Relaxed structures: RuAl

In RuAl, a fraction x of the Al atoms was replaced by Ge. Every composition used one cell of 8 atoms with 4 of these sites, and the atoms and the lattice relaxed.

Ru4Al3Ge (Im-3m), relaxed in r2SCAN (VASP):
{"group": "Im-3m", "cell": {"a": 5.963}, "sites": [["Al", "6b", 0, 0, 0.5], ["Ge", "2a", 0, 0, 0], ["Ru", "8c", 0.25, 0.25, 0.25]]}

Ru4Al3Ge (Im-3m), relaxed in PBEsol (VASP):
{"group": "Im-3m", "cell": {"a": 5.949}, "sites": [["Al", "6b", 0, 0, 0.5], ["Ge", "2a", 0, 0, 0], ["Ru", "8c", 0.25, 0.25, 0.25]]}

Ru4Al3Ge (Im-3m), relaxed in LDA (GPAW):
{"group": "Im-3m", "cell": {"a": 5.91}, "sites": [["Al", "6b", 0, 0, 0.5], ["Ge", "2a", 0, 0, 0], ["Ru", "8c", 0.25, 0.25, 0.25]]}

Ru4Al3Ge (Im-3m), relaxed in vdW-DF3-opt1 (Quantum ESPRESSO):
{"group": "Im-3m", "cell": {"a": 5.97}, "sites": [["Al", "6b", 0, 0, 0.5], ["Ge", "2a", 0, 0, 0], ["Ru", "8c", 0.25, 0.25, 0.25]]}

Ru4Al3Ge (Im-3m), relaxed in LAK (VASP):
{"group": "Im-3m", "cell": {"a": 6.021}, "sites": [["Al", "6b", 0, 0, 0.5], ["Ge", "2a", 0, 0, 0], ["Ru", "8c", 0.25, 0.25, 0.25]]}

Ru2AlGe (P4/mmm), relaxed in r2SCAN (VASP):
{"group": "P4/mmm", "cell": {"a": 4.217, "c": 2.988}, "sites": [["Al", "1b", 0, 0, 0.5], ["Ge", "1d", 0.5, 0.5, 0.5], ["Ru", "2f", 0, 0.5, 0]]}

Ru2AlGe (P4/mmm), relaxed in PBEsol (VASP):
{"group": "P4/mmm", "cell": {"a": 4.207, "c": 2.982}, "sites": [["Al", "1b", 0, 0, 0.5], ["Ge", "1d", 0.5, 0.5, 0.5], ["Ru", "2f", 0, 0.5, 0]]}

Ru2AlGe (P4/mmm), relaxed in LDA (GPAW):
{"group": "P4/mmm", "cell": {"a": 4.179, "c": 2.962}, "sites": [["Al", "1b", 0, 0, 0.5], ["Ge", "1d", 0.5, 0.5, 0.5], ["Ru", "2f", 0, 0.5, 0]]}

Ru2AlGe (P4/mmm), relaxed in LAK (VASP):
{"group": "P4/mmm", "cell": {"a": 4.259, "c": 3.02}, "sites": [["Al", "1b", 0, 0, 0.5], ["Ge", "1d", 0.5, 0.5, 0.5], ["Ru", "2f", 0, 0.5, 0]]}

Ru4AlGe3 (Im-3m), relaxed in r2SCAN (VASP):
{"group": "Im-3m", "cell": {"a": 5.992}, "sites": [["Al", "2a", 0, 0, 0], ["Ge", "6b", 0, 0, 0.5], ["Ru", "8c", 0.25, 0.25, 0.25]]}

Ru4AlGe3 (Im-3m), relaxed in PBEsol (VASP):
{"group": "Im-3m", "cell": {"a": 5.975}, "sites": [["Al", "2a", 0, 0, 0], ["Ge", "6b", 0, 0, 0.5], ["Ru", "8c", 0.25, 0.25, 0.25]]}

Ru4AlGe3 (Im-3m), relaxed in LDA (GPAW):
{"group": "Im-3m", "cell": {"a": 5.934}, "sites": [["Al", "2a", 0, 0, 0], ["Ge", "6b", 0, 0, 0.5], ["Ru", "8c", 0.25, 0.25, 0.25]]}

Ru4AlGe3 (Im-3m), relaxed in LAK (VASP):
{"group": "Im-3m", "cell": {"a": 6.057}, "sites": [["Al", "2a", 0, 0, 0], ["Ge", "6b", 0, 0, 0.5], ["Ru", "8c", 0.25, 0.25, 0.25]]}

RuGe (Pm-3m), relaxed in vdW-DF3-opt1 (Quantum ESPRESSO):
{"group": "Pm-3m", "cell": {"a": 3.003}, "sites": [["Ge", "1b", 0.5, 0.5, 0.5], ["Ru", "1a", 0, 0, 0]]}

RuGe (Pm-3m), relaxed in LAK (VASP):
{"group": "Pm-3m", "cell": {"a": 3.047}, "sites": [["Ge", "1b", 0.5, 0.5, 0.5], ["Ru", "1a", 0, 0, 0]]}
